Relaxed structures: La2BiO2

In La2BiO2, one Bi atom in 5 was replaced by Al, Ru or Hf. All runs used one cell of 25 atoms, in which the atoms and the lattice relaxed.

Al substituting for Bi in La2BiO2 (I4/mmm), 1 in 5, relaxed in r2SCAN:
{"group": "I4/m", "cell": {"a": 9.104, "c": 14.268}, "sites": [["Al", "2a", 0, 0, 0], ["Bi", "8h", 0.1124, 0.3112, 0.5], ["La", "4e", 0, 0, 0.3375], ["La", "16i", 0.0999, 0.2996, 0.1653], ["O", "4d", 0, 0.5, 0.25], ["O", "16i", 0.0994, 0.8005, 0.2518]]}

Al substituting for Bi in La2BiO2 (I4/mmm), 1 in 5, relaxed in PBEsol:
{"group": "I4/m", "cell": {"a": 9.005, "c": 14.06}, "sites": [["Al", "2a", 0, 0, 0], ["Bi", "8h", 0.1095, 0.3107, 0.5], ["La", "4e", 0, 0, 0.3379], ["La", "16i", 0.1001, 0.2997, 0.1644], ["O", "4d", 0, 0.5, 0.25], ["O", "16i", 0.0994, 0.8004, 0.2513]]}

Ru substituting for Bi in La2BiO2 (I4/mmm), 1 in 5, spin-polarized, relaxed in r2SCAN:
{"group": "I4/m", "cell": {"a": 9.119, "c": 14.23}, "sites": [["Bi", "8h", 0.1492, 0.3188, 0.5], ["La", "4e", 0, 0, 0.3399], ["La", "16i", 0.0997, 0.3001, 0.1657], ["O", "4d", 0, 0.5, 0.25], ["O", "16i", 0.0981, 0.8032, 0.2523], ["Ru", "2a", 0, 0, 0]]}

Ru substituting for Bi in La2BiO2 (I4/mmm), 1 in 5, spin-polarized, relaxed in PBEsol (doubtful):
{"group": "I4/m", "cell": {"a": 8.915, "c": 14.282}, "sites": [["Bi", "8h", 0.1512, 0.3235, 0.5], ["La", "4e", 0, 0, 0.3437], ["La", "16i", 0.0958, 0.2946, 0.1659], ["O", "4d", 0, 0.5, 0.25], ["O", "16i", 0.0998, 0.8029, 0.2571], ["Ru", "2a", 0, 0, 0]]}

Hf substituting for Bi in La2BiO2 (I4/mmm), 1 in 5, relaxed in r2SCAN:
{"group": "I4/m", "cell": {"a": 9.238, "c": 14.639}, "sites": [["Bi", "8h", 0.162, 0.694, 0], ["Hf", "2a", 0, 0, 0], ["La", "4e", 0, 0, 0.3404], ["La", "16i", 0.0954, 0.2951, 0.1712], ["O", "4d", 0, 0.5, 0.25], ["O", "16i", 0.0995, 0.8038, 0.2601]]}

Hf substituting for Bi in La2BiO2 (I4/mmm), 1 in 5, relaxed in PBEsol:
{"group": "I4/m", "cell": {"a": 9.128, "c": 14.464}, "sites": [["Bi", "8h", 0.1641, 0.6914, 0], ["Hf", "2a", 0, 0, 0], ["La", "4e", 0, 0, 0.3417], ["La", "16i", 0.0951, 0.2948, 0.1707], ["O", "4d", 0, 0.5, 0.25], ["O", "16i", 0.0998, 0.8037, 0.26]]}
